Triclinic WMoTeSe3 from first principles

WMoTeSe3 was derived from WMoTe4 (P-6m2; itself made from MoTe2 by substitution) by replacing 75% of the Te by Se in an ordered pattern.

How was it computed?
We optimised the atoms and lattice with plane-wave r2SCAN+rVV10 in our DFT code. We then ran G0W0@PBE (VASP) on the result. For comparison we relaxed it with rVV10 (our DFT code).

Computing times, on virtual CPUs of a shared Intel Xeon (Granite Rapids) server
Method | k-points | One run
r2SCAN+rVV10 (our DFT code) | 7×4×2 | 2.3 min on 4 CPUs
r2SCAN+rVV10 (VASP) | 7×4×2 | not given
rVV10 (our DFT code) | 7×4×2 | 3.1 min on 2 CPUs
GLLB-SC (GPAW) | 7×4×2 | not given
HSE06@PBE (GPAW) | 4×2×1 | not given
G0W0@PBE (VASP) | 3×2×1 | not given
One run is the wall time to compute the 12-atom cell from scratch, at fixed geometry with those k-points, plus any analysis of its bands, orbitals and charges, which differs between methods.

To within 0.02 Å, the relaxed crystal has the higher symmetry Cm. In a test of crystals so near a higher symmetry, about one in twenty had stopped over 1 meV per atom short of its minimum. The G0W0@PBE gap is rough, as its k-mesh is coarse. Spin-orbit coupling is left out of the properties listed below, though the crystal holds Te and W.

Where are the atoms?
The crystal is triclinic, P1 (No. 1), with a = 3.360 Å, b = 5.811 Å, c = 13.892 Å, α = 78.2°, β = 83.1°, γ = 90.0°. Its sites are Mo (0.998, 0.002, 0.0032), (0.498, 0.494, 0.0031); Se (0.187, 0.191, 0.6264), (0.689, 0.689, 0.6227), (0.939, 0.606, 0.1226), (0.437, 0.104, 0.1255), (0.559, 0.224, 0.8811), (0.310, 0.309, 0.3805); Te (0.068, 0.733, 0.8644), (0.818, 0.817, 0.3643); W (0.749, 0.411, 0.5028), (0.248, 0.921, 0.5034).

What does the calculation predict?
Method | Band gap (eV) | Formation energy (eV/atom) | Volume per atom (Å³) | Harmonic-mean hole mass (m_e)
r2SCAN+rVV10 | 0.94 | −0.549 | 21.96 | 1.02
G0W0@PBE | 1.21 | n/a | n/a | n/a
rVV10 | 0.76 | −0.402 | 22.72 | 1.08

In r2SCAN+rVV10 the gap is indirect; the valence edge is mainly W d and Mo d.